Relaxed structures: SiSn

One point defect at a time was put into SiSn: Si-on-Sn antisite (site 2 of 3); Sn vacancy (site 3 of 3). The perfect cell has 30 atoms. Its lattice was held, and the atoms relaxed.

A neutral Si-on-Sn antisite (site 2 of 3) in SiSn (Imm2), 30-atom cell, relaxed in r2SCAN:
30
Lattice="8.4253 -4.2586 0 -4.2127 -8.5173 0 6.319 2.1293 -9.0558" pbc="T T T"
Si 4.175 -4.264 -8.994
Si 8.425 -4.259 -8.973
Si 12.676 -4.254 -8.994
Si 8.26 -8.509 -8.868
Si 8.591 -0.008 -8.868
Sn 10.48 -8.498 -7.464
Sn 6.295 -4.309 -7.465
Sn 10.556 -4.209 -7.465
Sn 6.37 -0.019 -7.464
Si 6.319 -8.517 -7.442
Si 6.31 -6.533 -6.041
Si 2.106 -6.388 -5.962
Si 10.541 -1.985 -6.041
Si 10.531 -6.357 -5.948
Si 6.319 -2.16 -5.948
Si 4.214 -6.433 -4.726
Si 8.402 -6.4 -4.723
Si -0.002 -6.343 -4.726
Si 4.213 -2.129 -4.696
Si 8.448 -2.117 -4.723
Sn -0.019 -8.489 -3.228
Sn 4.181 -8.54 -3.18
Sn 4.232 -4.287 -3.228
Sn 8.425 -4.259 -3.203
Sn 0.032 -4.236 -3.18
Sn -2.091 -8.558 -1.381
Sn 2.057 -8.534 -1.374
Sn 6.319 -8.517 -1.417
Sn 2.155 -4.242 -1.374
Sn 6.304 -4.218 -1.381

A neutral Si-on-Sn antisite (site 2 of 3) in SiSn (Imm2), 30-atom cell, relaxed in PBEsol:
30
Lattice="8.3955 -4.2497 0 -4.1978 -8.4994 0 6.2966 2.1248 -9.0082" pbc="T T T"
Si 4.16 -4.255 -8.948
Si 8.396 -4.25 -8.922
Si 12.631 -4.245 -8.948
Si 8.228 -8.491 -8.82
Si 8.563 -0.009 -8.82
Si 6.297 -8.499 -7.395
Sn 10.443 -8.479 -7.419
Sn 6.27 -4.302 -7.416
Sn 10.521 -4.197 -7.416
Sn 6.348 -0.02 -7.419
Si 6.287 -6.522 -6.005
Si 10.504 -1.978 -6.005
Si 2.099 -6.375 -5.928
Si 10.494 -6.342 -5.912
Si 6.297 -2.157 -5.912
Si 4.2 -6.421 -4.707
Si 8.371 -6.386 -4.705
Si -0.002 -6.328 -4.707
Si 4.198 -2.125 -4.676
Si 8.42 -2.114 -4.705
Sn -0.021 -8.47 -3.223
Sn 4.161 -8.523 -3.171
Sn 4.219 -4.279 -3.223
Sn 0.037 -4.226 -3.171
Sn 8.396 -4.25 -3.196
Sn -2.084 -8.542 -1.369
Sn 2.046 -8.516 -1.361
Sn 6.297 -8.499 -1.409
Sn 2.152 -4.233 -1.361
Sn 6.282 -4.207 -1.369

A neutral Sn vacancy (site 3 of 3) in SiSn (Imm2), 30-atom cell, relaxed in r2SCAN:
29
Lattice="8.4253 -4.2586 0 -4.2127 -8.5173 0 6.319 2.1293 -9.0558" pbc="T T T"
Si 8.477 -8.573 -8.983
Si 12.631 -4.573 -9.046
Si 8.425 -4.259 -9.014
Si 4.22 -3.944 -9.046
Si 8.374 0.055 -8.983
Sn 6.319 -8.517 -7.503
Sn 10.597 -8.521 -7.461
Sn 10.551 -4.305 -7.509
Sn 6.3 -4.212 -7.509
Sn 6.253 0.004 -7.461
Si 6.287 -6.352 -5.993
Si 10.564 -2.165 -5.993
Si 2.106 -6.388 -5.899
Si 10.493 -6.402 -5.918
Si 6.357 -2.116 -5.918
Si -0.026 -6.362 -4.68
Si 4.238 -6.414 -4.68
Si 8.361 -6.396 -4.687
Si 4.213 -2.129 -4.686
Si 8.49 -2.121 -4.687
Sn 0.136 -8.509 -3.177
Sn 4.077 -4.267 -3.177
Sn 8.425 -4.259 -3.179
Sn 4.779 -8.527 -3.139
Sn 7.859 -8.507 -3.139
Sn 2.402 -8.552 -1.444
Sn -2.044 -8.36 -1.36
Sn 6.256 -4.416 -1.36
Sn 1.81 -4.224 -1.444

A neutral Sn vacancy (site 3 of 3) in SiSn (Imm2), 30-atom cell, relaxed in PBEsol:
29
Lattice="8.3955 -4.2497 0 -4.1978 -8.4994 0 6.2966 2.1248 -9.0082" pbc="T T T"
Si 8.396 -4.25 -8.964
Si 8.453 -8.609 -8.939
Si 8.338 0.11 -8.939
Sn 6.297 -8.499 -7.465
Sn 10.529 -4.318 -7.473
Sn 6.262 -4.181 -7.473
Sn 10.584 -8.488 -7.436
Sn 6.207 -0.012 -7.436
Si 6.257 -6.333 -5.968
Si 10.534 -2.166 -5.968
Si 2.099 -6.375 -5.89
Si 10.447 -6.396 -5.871
Si 6.344 -2.104 -5.871
Si 4.215 -6.419 -4.662
Si 8.323 -6.377 -4.654
Si -0.017 -6.33 -4.662
Si 4.198 -2.125 -4.653
Si 8.468 -2.122 -4.654
Sn 0.132 -8.474 -3.161
Sn 4.066 -4.275 -3.161
Sn 4.768 -8.517 -3.108
Sn 7.825 -8.482 -3.108
Sn 8.396 -4.25 -3.143
Sn 2.389 -8.557 -1.428
Sn 1.809 -4.192 -1.428
Sn -2.03 -8.234 -1.326
Sn 6.228 -4.515 -1.326
Si 6.284 -6.909 -0.031
Si -2.086 -5.84 -0.031
